Relaxed structures: CoNi3Cu4

One point defect at a time was put into CoNi3Cu4: Cu-on-Co antisite; Ni vacancy (next to 2 Co, 8 Cu and 2 Ni); Co-on-Ni antisite (next to 8 Cu and 4 Ni). The perfect cell has 32 atoms. Its lattice was held, and the atoms relaxed.

CoNi3Cu4 (P-4m2), spin-polarized, relaxed in r2SCAN:
{"group": "P-4m2", "cell": {"a": 3.559, "c": 6.973}, "sites": [["Co", "1d", 0, 0, 0.5], ["Cu", "1a", 0, 0, 0], ["Cu", "1c", 0.5, 0.5, 0.5], ["Cu", "2g", 0, 0.5, 0.2476], ["Ni", "1b", 0.5, 0.5, 0], ["Ni", "2g", 0, 0.5, 0.7508]]}

A neutral Cu-on-Co antisite in CoNi3Cu4 (P-4m2), 32-atom cell, spin-polarized, relaxed in r2SCAN:
{"group": "I-4m2", "cell": {"a": 7.118, "c": 13.946}, "sites": [["Co", "2b", 0, 0, 0.5], ["Co", "4f", 0, 0.5, 0.0004], ["Cu", "2a", 0, 0, 0], ["Cu", "2c", 0, 0.5, 0.25], ["Cu", "2d", 0, 0.5, 0.75], ["Cu", "4e", 0, 0, 0.2503], ["Cu", "8g", 0.2487, 0.2487, 0], ["Cu", "8i", 0, 0.2479, 0.8739], ["Cu", "8i", 0, 0.249, 0.3741], ["Ni", "8h", 0.2492, 0.2508, 0.75], ["Ni", "8i", 0, 0.2509, 0.624], ["Ni", "8i", 0, 0.2533, 0.1264]]}

A neutral Cu-on-Co antisite in CoNi3Cu4 (P-4m2), 32-atom cell, spin-polarized, relaxed in PBEsol:
{"group": "I-4m2", "cell": {"a": 7.051, "c": 13.93}, "sites": [["Co", "2b", 0, 0, 0.5], ["Co", "4f", 0, 0.5, 0.0002], ["Cu", "2a", 0, 0, 0], ["Cu", "2c", 0, 0.5, 0.25], ["Cu", "2d", 0, 0.5, 0.75], ["Cu", "4e", 0, 0, 0.2497], ["Cu", "8g", 0.2499, 0.2499, 0.5], ["Cu", "8i", 0, 0.2486, 0.8744], ["Cu", "8i", 0, 0.2487, 0.3742], ["Ni", "8h", 0.2493, 0.2507, 0.75], ["Ni", "8i", 0, 0.2511, 0.6231], ["Ni", "8i", 0, 0.2551, 0.125]]}

A neutral Ni vacancy (next to 2 Co, 8 Cu and 2 Ni) in CoNi3Cu4 (P-4m2), 32-atom cell, spin-polarized, relaxed in r2SCAN:
{"group": "Imm2", "cell": {"a": 7.118, "b": 7.118, "c": 13.946}, "sites": [["Co", "4d", 0, 0.2517, 0.2503], ["Co", "4d", 0, 0.2524, 0.7491], ["Cu", "2a", 0, 0, 0.3763], ["Cu", "2a", 0, 0, 0.8759], ["Cu", "2b", 0, 0.5, 0.3759], ["Cu", "2b", 0, 0.5, 0.8768], ["Cu", "4c", 0.2454, 0, 0.2483], ["Cu", "4c", 0.2491, 0, 0.7495], ["Cu", "4d", 0, 0.2441, 0.0019], ["Cu", "4d", 0, 0.2498, 0.5002], ["Cu", "8e", 0.2478, 0.2473, 0.1237], ["Ni", "2a", 0, 0, 0.6244], ["Ni", "2b", 0, 0.5, 0.1239], ["Ni", "2b", 0, 0.5, 0.6247], ["Ni", "4c", 0.2484, 0.5, 0.499], ["Ni", "4c", 0.2484, 0.5, 0.0011], ["Ni", "8e", 0.2487, 0.251, 0.8754]]}

A neutral Ni vacancy (next to 2 Co, 8 Cu and 2 Ni) in CoNi3Cu4 (P-4m2), 32-atom cell, spin-polarized, relaxed in PBEsol:
{"group": "Imm2", "cell": {"a": 7.051, "b": 7.051, "c": 13.93}, "sites": [["Co", "4d", 0, 0.2465, 0.2512], ["Co", "4d", 0, 0.2469, 0.7489], ["Cu", "2a", 0, 0, 0.3755], ["Cu", "2a", 0, 0, 0.8754], ["Cu", "2b", 0, 0.5, 0.376], ["Cu", "2b", 0, 0.5, 0.8756], ["Cu", "4c", 0.2429, 0.5, 0.2478], ["Cu", "4c", 0.2478, 0.5, 0.7497], ["Cu", "4d", 0, 0.2507, 0.5005], ["Cu", "4d", 0, 0.2547, 0.0014], ["Cu", "8e", 0.2465, 0.2529, 0.1244], ["Ni", "2a", 0, 0, 0.1272], ["Ni", "2a", 0, 0, 0.6266], ["Ni", "2b", 0, 0.5, 0.6265], ["Ni", "4c", 0.2475, 0, 0.0009], ["Ni", "4c", 0.2485, 0, 0.4997], ["Ni", "8e", 0.2488, 0.249, 0.8732]]}

A neutral Co-on-Ni antisite (next to 8 Cu and 4 Ni) in CoNi3Cu4 (P-4m2), 32-atom cell, spin-polarized, relaxed in r2SCAN:
{"group": "I-4m2", "cell": {"a": 7.118, "c": 13.946}, "sites": [["Co", "2a", 0, 0, 0], ["Co", "8h", 0.2499, 0.2501, 0.25], ["Cu", "2c", 0, 0.5, 0.25], ["Cu", "2d", 0, 0.5, 0.75], ["Cu", "4e", 0, 0, 0.2494], ["Cu", "8g", 0.248, 0.248, 0.5], ["Cu", "8i", 0, 0.2503, 0.3758], ["Cu", "8i", 0, 0.2518, 0.8762], ["Ni", "2b", 0, 0, 0.5], ["Ni", "4f", 0, 0.5, 0.5002], ["Ni", "8i", 0, 0.2492, 0.625], ["Ni", "8i", 0, 0.2492, 0.1239]]}

A neutral Co-on-Ni antisite (next to 8 Cu and 4 Ni) in CoNi3Cu4 (P-4m2), 32-atom cell, spin-polarized, relaxed in PBEsol:
{"group": "I-4m2", "cell": {"a": 7.051, "c": 13.93}, "sites": [["Co", "2a", 0, 0, 0], ["Co", "8h", 0.2494, 0.2506, 0.25], ["Cu", "2c", 0, 0.5, 0.25], ["Cu", "2d", 0, 0.5, 0.75], ["Cu", "4e", 0, 0, 0.2499], ["Cu", "8g", 0.2494, 0.2494, 0.5], ["Cu", "8i", 0, 0.2507, 0.3756], ["Cu", "8i", 0, 0.2513, 0.8754], ["Ni", "2b", 0, 0, 0.5], ["Ni", "4f", 0, 0.5, 0.5002], ["Ni", "8i", 0, 0.2477, 0.1257], ["Ni", "8i", 0, 0.2495, 0.627]]}
